Ge3Si3C4 (R3m)

The starting structure is that of Si (Fd-3m), with 2/5 of the Si replaced by C and 3/10 of the Si replaced by Ge in one ordered arrangement.

Method
VASP relaxed the cell in r2SCAN, with PBE PAW potentials (C, Si, Ge_d), a 520 eV cutoff, Gaussian smearing of 0.1 eV. A copy was also relaxed with PBEsol (VASP) and the machine-learned potential SevenNet-l3i5.

Computing times, on virtual CPUs of a shared Intel Xeon server
Method | k-points | One run
r2SCAN (VASP) | 11×11×11 | 2.9 min on 8 CPUs
PBEsol (VASP) | 11×11×11 | 2.3 min on 4 CPUs
MS-PBEl (VASP) | 11×11×11 | 5.9 min on 4 CPUs
SevenNet-l3i5 | n/a | under 1 s on 1 CPU
One run is the wall time to compute the 10-atom cell from scratch, at fixed geometry with those k-points, plus any analysis of its bands, orbitals and charges, which differs between methods.

A machine-learned potential finds that this structure, once disturbed, distorts and gains at least 72 meV per atom. The formation energy's elemental references include diamond-cubic C. The density of states is a broadened average over interpolated bands, and can be 20% or more from the value at the Fermi level itself.

Properties
Formation energy (eV/atom): r2SCAN gives 0.636, PBEsol gives 0.562, SevenNet-l3i5 gives 0.544
Volume per atom (Å³): r2SCAN gives 13.28, PBEsol gives 12.81, SevenNet-l3i5 gives 12.42
Bulk modulus (GPa): SevenNet-l3i5 gives 119
Density of states at E_F (states/eV per atom): r2SCAN gives 0.22, PBEsol gives 0.22

It has no band gap in r2SCAN.

Stability
At 0 K, SevenNet-l3i5 finds it unstable, with imaginary vibration in a supercell of 40 atoms (down to 62i cm⁻¹). In r2SCAN it is unstable against its elements.

Structure
The crystal is trigonal, R3m (No. 160, hexagonal axes), with a = 2.919 Å, c = 54.000 Å. Its sites are C 3a (0, 0, 0.9518), 3a (0, 0, 0.2943), 3a (0, 0, 0.5712), 3a (0, 0, 0.6790); Si 3a (0, 0, 0.9166), 3a (0, 0, 0.5362), 3a (0, 0, 0.1035); Ge 3a (0, 0, 0.1504), 3a (0, 0, 0.7157), 3a (0, 0, 0.3313).